Relaxed structures: Hf6PtAl2

One point defect at a time was put into Hf6PtAl2: Hf vacancy (12-fold site); H interstitial. The perfect cell has 27 atoms. Its lattice was held, and the atoms relaxed.

A neutral Hf vacancy (12-fold site) in Hf6PtAl2 (P-62m), 27-atom cell, relaxed in r2SCAN:
{"group": "Amm2", "cell": {"a": 10.035, "b": 13.704, "c": 7.912}, "sites": [["Al", "4d", 0, 0.1705, 0.5006], ["Al", "8f", 0.3272, 0.1675, 0.4997], ["Hf", "2b", 0.5, 0, 0.3998], ["Hf", "4c", 0.1634, 0, 0.4048], ["Hf", "4c", 0.3398, 0, 0.7342], ["Hf", "4d", 0, 0.1329, 0.1445], ["Hf", "4e", 0.5, 0.2017, 0.8005], ["Hf", "8f", 0.1643, 0.1924, 0.8026], ["Hf", "8f", 0.329, 0.13, 0.1314], ["Pt", "2b", 0.5, 0, 0.0007], ["Pt", "4c", 0.1565, 0, 0.9822]]}

A neutral Hf vacancy (12-fold site) in Hf6PtAl2 (P-62m), 27-atom cell, relaxed in PBEsol:
{"group": "Amm2", "cell": {"a": 9.923, "b": 13.621, "c": 7.864}, "sites": [["Al", "4d", 0, 0.1693, 0.5019], ["Al", "8f", 0.3274, 0.1676, 0.4995], ["Hf", "2b", 0.5, 0, 0.3976], ["Hf", "4c", 0.1637, 0, 0.402], ["Hf", "4c", 0.3386, 0, 0.7319], ["Hf", "4d", 0, 0.1347, 0.146], ["Hf", "4e", 0.5, 0.2011, 0.8008], ["Hf", "8f", 0.1642, 0.1917, 0.804], ["Hf", "8f", 0.3287, 0.131, 0.1322], ["Pt", "2b", 0.5, 0, 0.9991], ["Pt", "4c", 0.1549, 0, 0.9824]]}

A neutral H interstitial in Hf6PtAl2 (P-62m), 27-atom cell, relaxed in r2SCAN:
28
Lattice="7.9119 0 0 -3.9559 6.8519 0 0 0 10.0351" pbc="T T T"
Pt 0.007 0.012 0
Hf 4.749 0.048 0
Hf 1.629 2.702 0
H 3.322 3.911 0
Hf 5.504 4.075 0
Al 0.007 4.56 1.622
Hf -1.044 1.825 1.671
Hf 2.9 5.029 1.702
Hf -1.847 6.841 1.672
Al 3.972 2.24 1.811
Pt 0.004 0.002 3.348
Hf -2.357 4.126 3.334
Hf 1.567 2.743 3.357
Hf 0.803 6.81 3.362
Hf 6.858 1.823 5.018
Al 3.963 2.277 5.018
Al -0.003 4.557 5.018
Hf 2.906 5.025 5.018
Hf -1.844 6.849 5.018
Pt 0.004 0.002 6.687
Hf 1.567 2.743 6.678
Hf -2.357 4.126 6.701
Hf 0.803 6.81 6.674
Al 3.972 2.24 8.224
Hf 2.9 5.029 8.333
Hf -1.044 1.825 8.364
Al 0.007 4.56 8.413
Hf -1.847 6.841 8.364

A neutral H interstitial in Hf6PtAl2 (P-62m), 27-atom cell, relaxed in PBEsol:
28
Lattice="7.8639 0 0 -3.9319 6.8103 0 0 0 9.9234" pbc="T T T"
Pt 0.007 0.008 0
Hf 4.729 0.044 0
Hf 1.611 2.674 0
H 3.308 3.869 0
Hf 5.469 4.058 0
Al 0.008 4.531 1.608
Hf -1.046 1.825 1.652
Hf 2.874 4.989 1.689
Hf -1.821 6.798 1.654
Al 3.945 2.23 1.779
Pt 0.004 0.004 3.312
Hf 1.555 2.718 3.326
Hf -2.349 4.108 3.297
Hf 0.806 6.774 3.324
Hf 2.115 0.001 4.962
Hf -1.055 1.828 4.962
Al 3.94 2.265 4.962
Al -0.004 4.532 4.962
Hf 2.882 4.984 4.962
Pt 0.004 0.004 6.612
Hf 1.555 2.718 6.598
Hf -2.349 4.108 6.627
Hf 0.806 6.774 6.6
Al 3.945 2.23 8.144
Hf 2.874 4.989 8.235
Hf -1.046 1.825 8.272
Al 0.008 4.531 8.316
Hf -1.821 6.798 8.27
